Relaxed structures: NaLiO4

Films of NaLiO4 with (110) faces were cut to different thicknesses. Each has the bulk's composition, and bare surfaces. Indices refer to the conventional cell of the ordered crystal (P2/m). The in-plane lattice was held at the bulk's, and all atoms relaxed.

The (110) surface of NaLiO4 (P2/m), 5.1 Å film, relaxed in PBEsol (VASP):
12
Lattice="4.8907 0.0003 0 -0.0376 5.1883 0 0 0 16.4039" pbc="T T F"
O 4.29 0.234 6.526
O 2.132 2.503 6.516
Na 4.688 3.112 6.791
Li 2.349 0.518 7.09
O 0.371 0.839 7.228
O 2.328 3.562 7.336
O 2.487 0.487 9.067
O 4.444 3.211 9.176
Li 2.466 3.532 9.314
Na 0.127 0.938 9.613
O 2.683 1.547 9.888
O 0.525 3.815 9.878

The (110) surface of NaLiO4 (P2/m), 7.6 Å film, relaxed in PBEsol (VASP):
18
Lattice="4.8907 0.0003 0 -0.0376 5.1883 0 0 0 18.9522" pbc="T T F"
O 4.2 0.229 6.472
O 2.117 2.513 6.549
Na 4.648 3.121 6.773
Li 2.286 0.503 7.1
O 0.316 0.819 7.142
O 2.279 3.553 7.388
O 2.392 0.429 9.067
O 4.362 3.23 9.139
Na 4.853 0.97 9.476
Li 2.389 3.564 9.476
O 0.415 3.899 9.813
O 2.423 1.511 9.886
O 2.498 3.576 11.564
O 4.499 1.122 11.81
Li 2.529 1.438 11.852
Na 0.129 4.007 12.179
O 2.66 4.615 12.403
O 0.615 1.712 12.48

The (110) surface of NaLiO4 (P2/m), 10.2 Å film, relaxed in PBEsol (VASP):
24
Lattice="4.8907 0.0003 0 -0.0376 5.1883 0 0 0 21.5005" pbc="T T F"
O 4.207 0.195 6.482
O 2.14 2.494 6.555
Na 4.642 3.085 6.745
Li 2.292 0.48 7.117
O 0.321 0.798 7.143
O 2.252 3.541 7.39
O 2.378 0.431 9.098
O 4.267 3.212 9.088
Na 4.837 0.985 9.472
Li 2.328 3.55 9.492
O 0.355 3.888 9.708
O 2.396 1.491 9.935
O 2.381 3.529 11.566
O 4.422 1.132 11.793
Li 2.449 1.469 12.009
Na 4.831 4.035 12.029
O 0.51 1.808 12.412
O 2.399 4.589 12.402
O 2.525 1.479 14.11
O 4.456 4.222 14.357
Li 2.485 4.539 14.384
Na 0.136 1.934 14.756
O 2.638 2.526 14.945
O 0.57 4.825 15.019
